Relaxed structures: BaLaAl2Ge2

One point defect at a time was put into BaLaAl2Ge2: Al vacancy; Al-on-Ge antisite; La vacancy. The perfect cell has 54 atoms. Its lattice was held, and the atoms relaxed.

BaLaAl2Ge2 (P-3m1), relaxed in PBEsol:
{"group": "P-3m1", "cell": {"a": 4.277, "c": 9.469}, "sites": [["Al", "2d", "1/3", "2/3", 0.2672], ["Ba", "1a", 0, 0, 0], ["Ge", "2d", "1/3", "2/3", 0.732], ["La", "1b", 0, 0, 0.5]]}

A neutral Al vacancy in BaLaAl2Ge2 (P-3m1), 54-atom cell, relaxed in r2SCAN (doubtful: the cells may differ in a second way, such as a distortion that only some of them made, so their differences needn't come from the stated change):
{"group": "R3m", "cell": {"a": 12.869, "c": 29.299}, "sites": [["Al", "3a", 0, 0, 0.4664], ["Al", "3a", 0, 0, 0.8038], ["Al", "9b", 0.222, 0.111, 0.9825], ["Al", "9b", 0.2221, 0.4441, 0.9839], ["Al", "9b", 0.2222, 0.4444, 0.3144], ["Al", "18c", 0.0001, 0.3378, 0.4679], ["Ba", "9b", 0.1092, 0.2184, 0.2205], ["Ba", "9b", 0.1108, 0.5554, 0.2217], ["Ba", "9b", 0.1109, 0.5555, 0.5556], ["Ge", "3a", 0, 0, 0.3062], ["Ge", "3a", 0, 0, 0.6406], ["Ge", "3a", 0, 0, 0.9749], ["Ge", "9b", 0.2144, 0.1072, 0.1307], ["Ge", "9b", 0.2213, 0.4426, 0.1332], ["Ge", "9b", 0.2217, 0.4434, 0.4638], ["Ge", "18c", 0.0001, 0.3334, 0.9734], ["La", "9b", 0.1097, 0.2194, 0.0577], ["La", "9b", 0.1107, 0.5553, 0.389], ["La", "9b", 0.1111, 0.5555, 0.0555]]}

A neutral Al vacancy in BaLaAl2Ge2 (P-3m1), 54-atom cell, relaxed in PBEsol (doubtful: the cells may differ in a second way, such as a distortion that only some of them made, so their differences needn't come from the stated change):
{"group": "R3m", "cell": {"a": 12.832, "c": 28.408}, "sites": [["Al", "3a", 0, 0, 0.4666], ["Al", "3a", 0, 0, 0.8017], ["Al", "9b", 0.222, 0.111, 0.9806], ["Al", "9b", 0.2221, 0.4442, 0.982], ["Al", "9b", 0.2222, 0.1111, 0.6456], ["Al", "18c", 0.0051, 0.3339, 0.8008], ["Ba", "9b", 0.1091, 0.2182, 0.2208], ["Ba", "9b", 0.1107, 0.5554, 0.2217], ["Ba", "9b", 0.1108, 0.5554, 0.5556], ["Ge", "3a", 0, 0, 0.3097], ["Ge", "3a", 0, 0, 0.6432], ["Ge", "3a", 0, 0, 0.9765], ["Ge", "9b", 0.2111, 0.1056, 0.1307], ["Ge", "9b", 0.2214, 0.4427, 0.1324], ["Ge", "9b", 0.2217, 0.4434, 0.4642], ["Ge", "18c", 0, 0.3334, 0.6427], ["La", "9b", 0.1097, 0.2194, 0.0574], ["La", "9b", 0.1106, 0.5553, 0.0557], ["La", "9b", 0.111, 0.5555, 0.3889]]}

A neutral Al-on-Ge antisite in BaLaAl2Ge2 (P-3m1), 54-atom cell, relaxed in r2SCAN (doubtful: the cells may differ in a second way, such as a distortion that only some of them made, so their differences needn't come from the stated change):
{"group": "R3m", "cell": {"a": 12.869, "c": 29.299}, "sites": [["Al", "3a", 0, 0, 0.1267], ["Al", "3a", 0, 0, 0.4626], ["Al", "3a", 0, 0, 0.796], ["Al", "3a", 0, 0, 0.9814], ["Al", "9b", 0.2211, 0.4422, 0.6426], ["Al", "9b", 0.222, 0.111, 0.3074], ["Al", "9b", 0.2221, 0.4443, 0.3082], ["Al", "18c", 0.0001, 0.3336, 0.4627], ["Ba", "9b", 0.109, 0.5545, 0.5553], ["Ba", "9b", 0.1109, 0.2218, 0.5555], ["Ba", "9b", 0.1111, 0.2222, 0.222], ["Ge", "3a", 0, 0, 0.3153], ["Ge", "3a", 0, 0, 0.647], ["Ge", "9b", 0.2219, 0.1109, 0.1374], ["Ge", "9b", 0.2222, 0.4444, 0.4705], ["Ge", "9b", 0.2222, 0.1111, 0.4702], ["Ge", "18c", 0.0015, 0.3337, 0.3141], ["La", "9b", 0.1086, 0.5543, 0.7224], ["La", "9b", 0.1108, 0.2215, 0.7226], ["La", "9b", 0.1108, 0.5554, 0.0557]]}

A neutral Al-on-Ge antisite in BaLaAl2Ge2 (P-3m1), 54-atom cell, relaxed in PBEsol (doubtful: the cells may differ in a second way, such as a distortion that only some of them made, so their differences needn't come from the stated change):
{"group": "R3m", "cell": {"a": 12.832, "c": 28.408}, "sites": [["Al", "3a", 0, 0, 0.1265], ["Al", "3a", 0, 0, 0.4641], ["Al", "3a", 0, 0, 0.7984], ["Al", "3a", 0, 0, 0.9818], ["Al", "9b", 0.2211, 0.4422, 0.6431], ["Al", "9b", 0.2218, 0.1109, 0.3078], ["Al", "9b", 0.2222, 0.4444, 0.3085], ["Al", "18c", 0, 0.3335, 0.4642], ["Ba", "9b", 0.109, 0.5545, 0.5554], ["Ba", "9b", 0.111, 0.222, 0.5555], ["Ba", "9b", 0.111, 0.2221, 0.2219], ["Ge", "3a", 0, 0, 0.3155], ["Ge", "3a", 0, 0, 0.6475], ["Ge", "9b", 0.2219, 0.111, 0.1358], ["Ge", "9b", 0.2222, 0.4443, 0.4682], ["Ge", "9b", 0.2222, 0.1111, 0.4684], ["Ge", "18c", 0.0014, 0.3336, 0.3143], ["La", "9b", 0.1077, 0.5538, 0.7223], ["La", "9b", 0.1108, 0.2216, 0.7226], ["La", "9b", 0.1109, 0.5554, 0.0557]]}

A neutral La vacancy in BaLaAl2Ge2 (P-3m1), 54-atom cell, relaxed in r2SCAN:
{"group": "R-3m", "cell": {"a": 12.869, "c": 29.299}, "sites": [["Al", "18h", 0.107, 0.214, 0.4331], ["Al", "18h", 0.1102, 0.2204, 0.7562], ["Al", "18h", 0.111, 0.2221, 0.0907], ["Ba", "3a", 0, 0, 0], ["Ba", "6c", 0, 0, 0.3343], ["Ba", "18f", 0, 0.3341, 0], ["Ge", "18h", 0.106, 0.553, 0.913], ["Ge", "18h", 0.1092, 0.5546, 0.2492], ["Ge", "18h", 0.1106, 0.5553, 0.5794], ["La", "6c", 0, 0, 0.1673], ["La", "18g", 0, 0.3365, 0.5]]}

A neutral La vacancy in BaLaAl2Ge2 (P-3m1), 54-atom cell, relaxed in PBEsol:
{"group": "R-3m", "cell": {"a": 12.832, "c": 28.408}, "sites": [["Al", "18h", 0.1044, 0.2087, 0.4393], ["Al", "18h", 0.1091, 0.2182, 0.7537], ["Al", "18h", 0.1107, 0.2214, 0.09], ["Ba", "3a", 0, 0, 0], ["Ba", "6c", 0, 0, 0.3361], ["Ba", "18f", 0, 0.3351, 0], ["Ge", "18h", 0.1031, 0.5515, 0.9106], ["Ge", "18h", 0.1087, 0.5543, 0.2486], ["Ge", "18h", 0.1096, 0.5548, 0.5783], ["La", "6c", 0, 0, 0.1677], ["La", "18g", 0, 0.3408, 0.5]]}
